Crystal record: Hf5Mn4Cu (P4/mmm)

Hf5Mn4Cu was modelled from Ti5Mn4Cu (P4/mmm) by replacing Ti by Hf.

VASP relaxed the cell in r2SCAN, with PBE PAW potentials (Mn_pv, Cu, Hf_pv), a 500 eV cutoff, Gaussian smearing of 0.1 eV. That geometry also served for SOGGA (VASP). A copy was also relaxed with PBEsol (VASP) and the machine-learned potential MACE-MPA-0.

Computing times, on virtual CPUs of a shared Intel Xeon server
Method | k-points | One run
r2SCAN (VASP) | 10×10×2 | not given
r2SCAN (GPAW) | 10×10×2 | 12 min on 8 CPUs
PBEsol (VASP) | 10×10×2 | not given
SOGGA (VASP) | 10×10×2 | not given
MACE-MPA-0 | n/a | under 1 s on 1 CPU
One run is the wall time to compute the 10-atom cell from scratch, at fixed geometry with those k-points, plus any analysis of its bands, orbitals and charges, which differs between methods.

r2SCAN tends to overstate a metal's moments. The formation energy's elemental references include antiferromagnetic fcc Mn. SOGGA is a GGA for solids, which keeps the gradient expansion to second order. The density of states is a broadened average over interpolated bands, and can be 20% or more from the value at the Fermi level itself. The spins were started parallel, and another order may lie lower.

Formation energy (eV/atom): r2SCAN gives −0.061, PBEsol gives −0.172, MACE-MPA-0 gives −0.191
Spin moment per atom (μB): r2SCAN gives 0.54, PBEsol gives 0.18, SOGGA gives 0.34
Volume per atom (Å³): r2SCAN gives 16.72, PBEsol gives 15.41, MACE-MPA-0 gives 16.15
Bulk modulus (GPa): MACE-MPA-0 gives 123
Density of states at E_F (states/eV per atom): r2SCAN gives 0.90, PBEsol gives 1.07, SOGGA gives 1.13

It has no band gap in r2SCAN, and the states at the Fermi level are mainly Mn d and Hf d.

At 0 K, MACE-MPA-0 finds no imaginary vibration in a supercell of 40 atoms.

Tetragonal, P4/mmm (No. 123), with a = 3.165 Å, c = 16.687 Å
Hf 1a (0, 0, 0), 2g (0, 0, 0.2166), 2g (0, 0, 0.3984)
Mn 2h (1/2, 1/2, 0.1093), 2h (1/2, 1/2, 0.3091)
Cu 1d (1/2, 1/2, 1/2)